Relaxed structures: TaVMoRu

In TaVMoRu, one Mo atom in 8 was replaced by Ti, W or Re. All runs used one cell of 32 atoms, in which the atoms and the lattice relaxed.

TaVMoRu (P4mm), relaxed in HSE06:
{"group": "P4mm", "cell": {"a": 3.097, "c": 6.212}, "sites": [["Mo", "1b", 0.5, 0.5, 0.2665], ["Ru", "1b", 0.5, 0.5, 0.7449], ["Ta", "1a", 0, 0, 0.9992], ["V", "1a", 0, 0, 0.4953]]}

TaVMoRu (P4mm), relaxed in HSE12s:
{"group": "P4mm", "cell": {"a": 3.091, "c": 6.205}, "sites": [["Mo", "1a", 0, 0, 0.2669], ["Ru", "1a", 0, 0, 0.7443], ["Ta", "1b", 0.5, 0.5, 0.9989], ["V", "1b", 0.5, 0.5, 0.4959]]}

Ti substituting for Mo in TaVMoRu (P4mm), 1 in 8, relaxed in r2SCAN:
{"group": "I4mm", "cell": {"a": 8.789, "c": 12.479}, "sites": [["Mo", "2a", 0, 0, 0.6175], ["Mo", "4b", 0, 0.5, 0.1175], ["Mo", "8c", 0.2486, 0.2486, 0.1178], ["Ru", "2a", 0, 0, 0.3773], ["Ru", "2a", 0, 0, 0.8777], ["Ru", "4b", 0, 0.5, 0.3776], ["Ru", "8c", 0.2499, 0.2499, 0.3777], ["Ta", "8d", 0, 0.2493, 0.7499], ["Ta", "8d", 0, 0.2514, 0.2513], ["Ti", "2a", 0, 0, 0.1154], ["V", "8d", 0, 0.2493, 0.5024], ["V", "8d", 0, 0.2537, 0.0004]]}

Ti substituting for Mo in TaVMoRu (P4mm), 1 in 8, relaxed in PBEsol:
{"group": "I4mm", "cell": {"a": 8.738, "c": 12.395}, "sites": [["Mo", "2a", 0, 0, 0.6173], ["Mo", "4b", 0, 0.5, 0.1174], ["Mo", "8c", 0.2488, 0.2488, 0.1177], ["Ru", "2a", 0, 0, 0.3774], ["Ru", "2a", 0, 0, 0.8779], ["Ru", "4b", 0, 0.5, 0.3777], ["Ru", "8c", 0.2499, 0.2499, 0.3779], ["Ta", "8d", 0, 0.2493, 0.7497], ["Ta", "8d", 0, 0.2512, 0.251], ["Ti", "2a", 0, 0, 0.1156], ["V", "8d", 0, 0.2493, 0.5025], ["V", "8d", 0, 0.2532, 0.0007]]}

Ti substituting for Mo in TaVMoRu (P4mm), 1 in 8, relaxed in HSE06:
{"group": "I4mm", "cell": {"a": 8.754, "c": 12.451}, "sites": [["Mo", "2a", 0, 0, 0.6171], ["Mo", "4b", 0, 0.5, 0.117], ["Mo", "8c", 0.2486, 0.2486, 0.1172], ["Ru", "2a", 0, 0, 0.3782], ["Ru", "2a", 0, 0, 0.878], ["Ru", "4b", 0, 0.5, 0.3783], ["Ru", "8c", 0.2498, 0.2498, 0.3782], ["Ta", "8d", 0, 0.2493, 0.75], ["Ta", "8d", 0, 0.2511, 0.2512], ["Ti", "2a", 0, 0, 0.115], ["V", "8d", 0, 0.2493, 0.5022], ["V", "8d", 0, 0.2539, 0.0004]]}

Ti substituting for Mo in TaVMoRu (P4mm), 1 in 8, relaxed in HSE12s:
{"group": "I4mm", "cell": {"a": 8.739, "c": 12.437}, "sites": [["Mo", "2a", 0, 0, 0.617], ["Mo", "4b", 0, 0.5, 0.1169], ["Mo", "8c", 0.2486, 0.2486, 0.1171], ["Ru", "2a", 0, 0, 0.3787], ["Ru", "2a", 0, 0, 0.8785], ["Ru", "4b", 0, 0.5, 0.3787], ["Ru", "8c", 0.2498, 0.2498, 0.3786], ["Ta", "8d", 0, 0.2494, 0.7501], ["Ta", "8d", 0, 0.2511, 0.2514], ["Ti", "2a", 0, 0, 0.1147], ["V", "8d", 0, 0.2492, 0.5019], ["V", "8d", 0, 0.2542, 0.9999]]}

W substituting for Mo in TaVMoRu (P4mm), 1 in 8, relaxed in r2SCAN:
{"group": "I4mm", "cell": {"a": 8.795, "c": 12.462}, "sites": [["Mo", "2a", 0, 0, 0.6173], ["Mo", "4b", 0, 0.5, 0.1173], ["Mo", "8c", 0.2498, 0.2498, 0.1173], ["Ru", "2a", 0, 0, 0.3771], ["Ru", "2a", 0, 0, 0.8771], ["Ru", "4b", 0, 0.5, 0.3772], ["Ru", "8c", 0.25, 0.25, 0.8771], ["Ta", "8d", 0, 0.25, 0.7502], ["Ta", "8d", 0, 0.2503, 0.2506], ["V", "8d", 0, 0.25, 0.5024], ["V", "8d", 0, 0.2505, 0.0019], ["W", "2a", 0, 0, 0.117]]}

W substituting for Mo in TaVMoRu (P4mm), 1 in 8, relaxed in PBEsol:
{"group": "I4mm", "cell": {"a": 8.745, "c": 12.382}, "sites": [["Mo", "2a", 0, 0, 0.6172], ["Mo", "4b", 0, 0.5, 0.1172], ["Mo", "8c", 0.2499, 0.2499, 0.1172], ["Ru", "2a", 0, 0, 0.3774], ["Ru", "2a", 0, 0, 0.8772], ["Ru", "4b", 0, 0.5, 0.3774], ["Ru", "8c", 0.25, 0.25, 0.8773], ["Ta", "8d", 0, 0.2499, 0.75], ["Ta", "8d", 0, 0.2504, 0.2504], ["V", "8d", 0, 0.2499, 0.5025], ["V", "8d", 0, 0.2506, 0.002], ["W", "2a", 0, 0, 0.1169]]}

W substituting for Mo in TaVMoRu (P4mm), 1 in 8, relaxed in HSE06:
{"group": "I4mm", "cell": {"a": 8.763, "c": 12.43}, "sites": [["Mo", "2a", 0, 0, 0.6167], ["Mo", "4b", 0, 0.5, 0.1168], ["Mo", "8c", 0.2498, 0.2498, 0.1168], ["Ru", "2a", 0, 0, 0.3775], ["Ru", "2a", 0, 0, 0.8773], ["Ru", "4b", 0, 0.5, 0.3776], ["Ru", "8c", 0.25, 0.25, 0.8775], ["Ta", "8d", 0, 0.2499, 0.7503], ["Ta", "8d", 0, 0.2505, 0.2508], ["V", "8d", 0, 0.2499, 0.5025], ["V", "8d", 0, 0.2506, 0.0019], ["W", "2a", 0, 0, 0.1161]]}

W substituting for Mo in TaVMoRu (P4mm), 1 in 8, relaxed in HSE12s:
{"group": "I4mm", "cell": {"a": 8.747, "c": 12.415}, "sites": [["Mo", "2a", 0, 0, 0.6165], ["Mo", "4b", 0, 0.5, 0.1167], ["Mo", "8c", 0.2498, 0.2498, 0.1167], ["Ru", "2a", 0, 0, 0.3777], ["Ru", "2a", 0, 0, 0.8776], ["Ru", "4b", 0, 0.5, 0.3779], ["Ru", "8c", 0.25, 0.25, 0.8779], ["Ta", "8d", 0, 0.2499, 0.7504], ["Ta", "8d", 0, 0.2506, 0.251], ["V", "8d", 0, 0.2499, 0.5023], ["V", "8d", 0, 0.2507, 0.0016], ["W", "2a", 0, 0, 0.1157]]}

Re substituting for Mo in TaVMoRu (P4mm), 1 in 8, relaxed in r2SCAN:
{"group": "I4mm", "cell": {"a": 8.788, "c": 12.446}, "sites": [["Mo", "2a", 0, 0, 0.6173], ["Mo", "4b", 0, 0.5, 0.1173], ["Mo", "8c", 0.2492, 0.2492, 0.1172], ["Re", "2a", 0, 0, 0.1174], ["Ru", "2a", 0, 0, 0.3766], ["Ru", "2a", 0, 0, 0.8781], ["Ru", "4b", 0, 0.5, 0.3772], ["Ru", "8c", 0.2499, 0.2499, 0.377], ["Ta", "8d", 0, 0.2499, 0.2501], ["Ta", "8d", 0, 0.25, 0.7502], ["V", "8d", 0, 0.25, 0.0025], ["V", "8d", 0, 0.2502, 0.5024]]}

Re substituting for Mo in TaVMoRu (P4mm), 1 in 8, relaxed in PBEsol:
{"group": "I4mm", "cell": {"a": 8.738, "c": 12.365}, "sites": [["Mo", "2a", 0, 0, 0.6172], ["Mo", "4b", 0, 0.5, 0.1172], ["Mo", "8c", 0.2493, 0.2493, 0.1171], ["Re", "2a", 0, 0, 0.1172], ["Ru", "2a", 0, 0, 0.3769], ["Ru", "2a", 0, 0, 0.8783], ["Ru", "4b", 0, 0.5, 0.3774], ["Ru", "8c", 0.2499, 0.2499, 0.3772], ["Ta", "8d", 0, 0.2499, 0.2499], ["Ta", "8d", 0, 0.25, 0.75], ["V", "8d", 0, 0.2502, 0.0026], ["V", "8d", 0, 0.2502, 0.5026]]}

Re substituting for Mo in TaVMoRu (P4mm), 1 in 8, relaxed in HSE06:
{"group": "I4mm", "cell": {"a": 8.754, "c": 12.417}, "sites": [["Mo", "2a", 0, 0, 0.6167], ["Mo", "4b", 0, 0.5, 0.1167], ["Mo", "8c", 0.2492, 0.2492, 0.1166], ["Re", "2a", 0, 0, 0.1169], ["Ru", "2a", 0, 0, 0.3769], ["Ru", "2a", 0, 0, 0.8784], ["Ru", "4b", 0, 0.5, 0.3776], ["Ru", "8c", 0.2499, 0.2499, 0.3774], ["Ta", "8d", 0, 0.25, 0.7503], ["Ta", "8d", 0, 0.25, 0.2504], ["V", "8d", 0, 0.25, 0.0025], ["V", "8d", 0, 0.2502, 0.5025]]}

Re substituting for Mo in TaVMoRu (P4mm), 1 in 8, relaxed in HSE12s:
{"group": "I4mm", "cell": {"a": 8.735, "c": 12.403}, "sites": [["Mo", "2a", 0, 0, 0.6165], ["Mo", "4b", 0, 0.5, 0.1165], ["Mo", "8c", 0.2492, 0.2492, 0.1165], ["Re", "2a", 0, 0, 0.1167], ["Ru", "2a", 0, 0, 0.3772], ["Ru", "2a", 0, 0, 0.8787], ["Ru", "4b", 0, 0.5, 0.3778], ["Ru", "8c", 0.2499, 0.2499, 0.3777], ["Ta", "8d", 0, 0.25, 0.7504], ["Ta", "8d", 0, 0.2501, 0.2505], ["V", "8d", 0, 0.2499, 0.0023], ["V", "8d", 0, 0.2502, 0.5022]]}
